Relaxed structures: Nb2MoGa2

Films of Nb2MoGa2 with (101) faces were cut to different thicknesses. Each has the bulk's composition, and bare surfaces. Indices refer to the conventional cell of the ordered crystal (P4/mbm). The in-plane lattice was held at the bulk's, and all atoms relaxed.

The (101) surface of Nb2MoGa2 (P4/mbm), 6.2 Å film, relaxed in r2SCAN:
20
Lattice="6.7609 0 0 0 7.6282 0 0 0 18.7475" pbc="T T F"
Ga 0.834 1.143 6.759
Nb 4.785 5.392 6.85
Ga 5.949 2.985 7.19
Mo 3.49 2.026 7.328
Nb 2.571 7.037 7.601
Ga 2.363 4.4 7.756
Nb 5.319 0.414 8.157
Mo 6.664 5.166 8.63
Nb 1.011 2.591 9.274
Ga 4.197 5.841 9.329
Ga 0.817 7.52 9.419
Nb 4.392 3.142 9.473
Mo 3.284 0.567 10.118
Nb 1.938 5.319 10.59
Ga 5.744 1.333 10.992
Nb 5.952 6.325 11.147
Mo 0.11 3.707 11.419
Ga 2.569 2.748 11.557
Nb 1.404 0.341 11.897
Ga 4.215 4.59 11.988

The (101) surface of Nb2MoGa2 (P4/mbm), 6.2 Å film, relaxed in PBEsol:
20
Lattice="6.7231 0 0 0 7.5825 0 0 0 18.7475" pbc="T T F"
Ga 0.838 1.135 6.779
Nb 4.762 5.38 6.871
Ga 5.903 2.969 7.204
Mo 3.462 1.986 7.36
Nb 2.567 6.976 7.604
Ga 2.345 4.354 7.74
Nb 5.285 0.411 8.183
Mo 6.633 5.138 8.622
Nb 0.998 2.578 9.274
Ga 4.184 5.802 9.341
Ga 0.822 7.479 9.407
Nb 4.359 3.12 9.473
Mo 3.272 0.561 10.125
Nb 1.924 5.288 10.565
Ga 5.707 1.345 11.008
Nb 5.929 6.305 11.143
Mo 0.101 3.713 11.388
Ga 2.541 2.73 11.543
Nb 1.401 0.319 11.877
Ga 4.199 4.563 11.968

The (101) surface of Nb2MoGa2 (P4/mbm), 7.8 Å film, relaxed in r2SCAN:
25
Lattice="6.7609 0 0 0 7.6282 0 0 0 20.302" pbc="T T F"
Ga 0.8 1.089 6.54
Nb 4.862 5.423 6.813
Ga 5.959 2.965 7.04
Mo 3.443 1.994 7.326
Ga 2.419 4.442 7.723
Nb 2.488 7.107 7.695
Nb 5.394 0.377 8.138
Mo 6.672 5.075 8.659
Nb 1.132 2.435 8.999
Ga 4.2 5.817 9.241
Nb 4.596 3.163 9.397
Ga 0.803 7.398 9.635
Mo 3.38 0.552 10.151
Ga 5.958 1.333 10.667
Nb 2.164 5.569 10.905
Ga 2.561 2.915 11.061
Nb 5.629 6.297 11.303
Mo 0.089 3.656 11.643
Nb 1.367 0.726 12.164
Nb 4.273 1.624 12.607
Ga 4.342 4.289 12.579
Mo 3.318 6.738 12.976
Ga 0.801 5.767 13.262
Nb 1.899 3.308 13.489
Ga 5.961 0.014 13.761

The (101) surface of Nb2MoGa2 (P4/mbm), 7.8 Å film, relaxed in PBEsol:
25
Lattice="6.7231 0 0 0 7.5825 0 0 0 20.302" pbc="T T F"
Ga 0.796 1.076 6.549
Nb 4.855 5.42 6.838
Ga 5.919 2.954 7.061
Mo 3.416 1.952 7.353
Ga 2.411 4.405 7.725
Nb 2.478 7.06 7.713
Nb 5.368 0.367 8.155
Mo 6.643 5.047 8.673
Nb 1.13 2.408 8.994
Ga 4.178 5.777 9.256
Nb 4.578 3.147 9.407
Ga 0.8 7.351 9.642
Mo 3.362 0.548 10.151
Ga 5.923 1.329 10.66
Nb 2.145 5.532 10.895
Ga 2.545 2.902 11.046
Nb 5.593 6.271 11.308
Mo 0.08 3.632 11.629
Nb 1.355 0.73 12.147
Nb 4.245 1.619 12.589
Ga 4.312 4.274 12.576
Mo 3.307 6.727 12.949
Ga 0.804 5.725 13.241
Nb 1.868 3.26 13.464
Ga 5.927 0.021 13.753

The (101) surface of Nb2MoGa2 (P4/mbm), 9.3 Å film, relaxed in r2SCAN:
30
Lattice="6.7609 0 0 0 7.6282 0 0 0 21.8564" pbc="T T F"
Ga 0.793 1.199 6.531
Nb 4.934 5.485 6.758
Ga 5.922 2.996 7.152
Mo 3.377 1.983 7.339
Ga 2.416 4.467 7.716
Nb 2.436 7.168 7.697
Nb 5.426 0.366 8.104
Mo 6.67 5.139 8.637
Nb 1.214 2.433 9.059
Ga 4.196 5.861 9.141
Nb 4.517 3.229 9.497
Ga 0.81 7.408 9.723
Mo 3.349 0.52 10.19
Ga 5.9 1.339 10.579
Nb 2.127 5.328 10.612
Nb 5.508 6.402 11.244
Ga 2.519 2.763 11.278
Mo 6.73 3.582 11.666
Ga 4.191 4.322 12.134
Nb 1.137 0.873 12.359
Ga 0.816 5.869 12.715
Nb 4.595 1.669 12.798
Mo 3.289 6.591 13.219
Nb 2.045 3.736 13.752
Ga 5.796 7.263 14.14
Nb 5.817 4.562 14.16
Mo 6.757 2.119 14.518
Ga 2.541 1.106 14.704
Nb 1.554 6.245 15.098
Ga 4.173 2.903 15.325

The (101) surface of Nb2MoGa2 (P4/mbm), 9.3 Å film, relaxed in PBEsol:
30
Lattice="6.7231 0 0 0 7.5825 0 0 0 21.8564" pbc="T T F"
Ga 0.796 1.182 6.55
Nb 4.9 5.466 6.792
Ga 5.884 2.977 7.185
Mo 3.365 1.933 7.384
Ga 2.403 4.414 7.707
Nb 2.416 7.102 7.722
Nb 5.401 0.349 8.133
Mo 6.647 5.11 8.649
Nb 1.211 2.406 9.07
Ga 4.176 5.817 9.168
Nb 4.484 3.208 9.507
Ga 0.809 7.359 9.746
Mo 3.335 0.51 10.21
Ga 5.869 1.344 10.58
Nb 2.09 5.263 10.587
Ga 2.507 2.733 11.276
Nb 5.452 6.397 11.269
Mo 6.696 3.568 11.646
Ga 4.171 4.3 12.11
Nb 1.123 0.869 12.35
Ga 0.814 5.842 12.688
Nb 4.572 1.672 12.786
Mo 3.286 6.55 13.207
Nb 2.039 3.728 13.724
Nb 5.778 4.558 14.134
Ga 5.764 7.246 14.149
Mo 0.003 2.145 14.472
Ga 2.522 1.1 14.672
Nb 1.538 6.193 15.065
Ga 4.157 2.895 15.306

The (101) surface of Nb2MoGa2 (P4/mbm), 10.9 Å film, relaxed in r2SCAN:
35
Lattice="6.7609 0 0 0 7.6282 0 0 0 23.4109" pbc="T T F"
Ga 0.832 1.189 6.562
Nb 4.859 5.394 6.785
Ga 5.951 2.965 7.158
Mo 3.411 2.034 7.328
Ga 2.388 4.471 7.746
Nb 2.481 7.148 7.675
Nb 5.413 0.34 8.074
Mo 6.658 5.11 8.662
Nb 1.215 2.443 9.079
Ga 4.181 5.851 9.186
Nb 4.493 3.209 9.483
Ga 0.826 7.392 9.636
Mo 3.365 0.537 10.165
Ga 5.917 1.332 10.516
Nb 2.088 5.348 10.681
Nb 5.6 6.37 11.232
Ga 2.515 2.774 11.33
Mo 0 3.55 11.705
Ga 4.246 4.326 12.08
Nb 1.161 0.73 12.178
Nb 4.673 1.752 12.73
Ga 0.844 5.768 12.895
Mo 3.396 6.564 13.246
Ga 5.935 7.337 13.775
Nb 2.268 3.892 13.928
Ga 2.58 1.25 14.225
Nb 5.546 4.657 14.332
Mo 0.103 1.99 14.749
Nb 1.348 6.76 15.337
Ga 4.372 2.629 15.665
Nb 4.28 7.581 15.735
Mo 3.35 5.067 16.083
Ga 0.81 4.135 16.253
Nb 1.902 1.706 16.626
Ga 5.929 5.912 16.849

The (101) surface of Nb2MoGa2 (P4/mbm), 10.9 Å film, relaxed in PBEsol:
35
Lattice="6.7231 0 0 0 7.5825 0 0 0 23.4109" pbc="T T F"
Ga 0.826 1.17 6.591
Nb 4.838 5.38 6.821
Ga 5.908 2.946 7.199
Mo 3.393 1.983 7.369
Ga 2.373 4.421 7.748
Nb 2.47 7.087 7.696
Nb 5.379 0.328 8.109
Mo 6.627 5.077 8.684
Nb 1.21 2.42 9.101
Ga 4.154 5.805 9.214
Nb 4.458 3.185 9.502
Ga 0.826 7.345 9.647
Mo 3.347 0.528 10.184
Ga 5.882 1.329 10.526
Nb 2.058 5.296 10.674
Nb 5.569 6.345 11.242
Ga 2.503 2.747 11.343
Mo 0 3.529 11.705
Ga 4.22 4.311 12.068
Nb 1.154 0.713 12.169
Nb 4.665 1.762 12.737
Ga 0.841 5.728 12.885
Mo 3.376 6.53 13.227
Ga 5.897 7.296 13.764
Nb 2.266 3.873 13.909
Ga 2.569 1.253 14.197
Nb 5.513 4.638 14.31
Mo 0.096 1.98 14.727
Nb 1.344 6.73 15.301
Ga 4.35 2.637 15.663
Nb 4.253 7.553 15.714
Mo 3.33 5.075 16.042
Ga 0.815 4.112 16.212
Nb 1.885 1.678 16.589
Ga 5.897 5.888 16.819
